Relaxed structures: Si2GeSn

Films of Si2GeSn with (11-20) faces were cut to different thicknesses. Hydrogen caps every broken bond. The in-plane lattice was held at the bulk's, and all atoms relaxed.

Si2GeSn (P3m1), relaxed in r2SCAN (VASP):
{"group": "P3m1", "cell": {"a": 4.072, "c": 6.745}, "sites": [["Ge", "1a", 0, 0, 0.5633], ["Si", "1a", 0, 0, 0.9216], ["Si", "1c", "2/3", "1/3", 0.4507], ["Sn", "1c", "2/3", "1/3", 0.0643]]}

The (11-20) surface of Si2GeSn (P3m1), 4.1 Å film, hydrogen-capped, relaxed in r2SCAN (VASP):
16
Lattice="6.7456 0 0 0 7.0531 0 0 0 17.8636" pbc="T T F"
H 0.053 2.074 6.472
H 0.12 5.082 6.716
H 3.49 5.27 6.738
H 3.182 1.756 6.766
Sn 6.315 1.194 7.866
Si 0.542 5.871 7.907
Si 3.733 1.127 8.001
Ge 2.934 5.925 8.015
Ge 2.934 2.398 9.849
Si 3.733 4.654 9.863
Si 0.542 2.345 9.956
Sn 6.315 4.72 9.997
H 0.12 1.555 11.148
H 3.49 1.744 11.126
H 3.182 5.282 11.098
H 0.053 5.6 11.391

The (11-20) surface of Si2GeSn (P3m1), 6.2 Å film, hydrogen-capped, relaxed in r2SCAN (VASP):
20
Lattice="6.7456 0 0 0 7.0531 0 0 0 19.92" pbc="T T F"
H 0.008 2.097 6.464
H 0.165 5.076 6.661
H 3.151 1.754 6.83
H 3.53 5.28 6.793
Sn 6.308 1.186 7.853
Si 0.543 5.865 7.868
Si 3.722 1.136 8.063
Ge 2.936 5.915 8.065
Si 0.524 2.322 9.96
Ge 2.936 2.376 9.96
Si 3.72 4.674 9.96
Sn 6.323 4.71 9.96
Si 3.722 1.136 11.857
Ge 2.936 5.915 11.855
Sn 6.308 1.186 12.066
Si 0.543 5.865 12.052
H 3.151 1.754 13.09
H 3.53 5.28 13.127
H 0.165 5.076 13.259
H 0.008 2.097 13.456

The (11-20) surface of Si2GeSn (P3m1), 8.2 Å film, hydrogen-capped, relaxed in r2SCAN (VASP):
24
Lattice="6.7456 0 0 0 7.0531 0 0 0 21.9763" pbc="T T F"
H 6.718 2.094 6.426
H 0.194 5.073 6.644
H 3.555 5.273 6.85
H 3.126 1.759 6.885
Sn 6.308 1.187 7.829
Si 0.546 5.87 7.854
Si 3.727 1.137 8.103
Ge 2.933 5.918 8.105
Si 0.526 2.329 9.931
Sn 6.319 4.712 9.943
Ge 2.943 2.366 10.012
Si 3.71 4.686 10.015
Si 3.71 1.16 11.961
Sn 6.319 1.185 12.033
Si 0.526 5.855 12.046
Ge 2.943 5.893 11.965
Ge 2.933 2.391 13.871
Si 3.727 4.663 13.874
Si 0.546 2.343 14.123
Sn 6.308 4.714 14.147
H 3.555 1.747 15.127
H 3.126 5.286 15.091
H 0.194 1.547 15.332
H 6.718 5.62 15.55
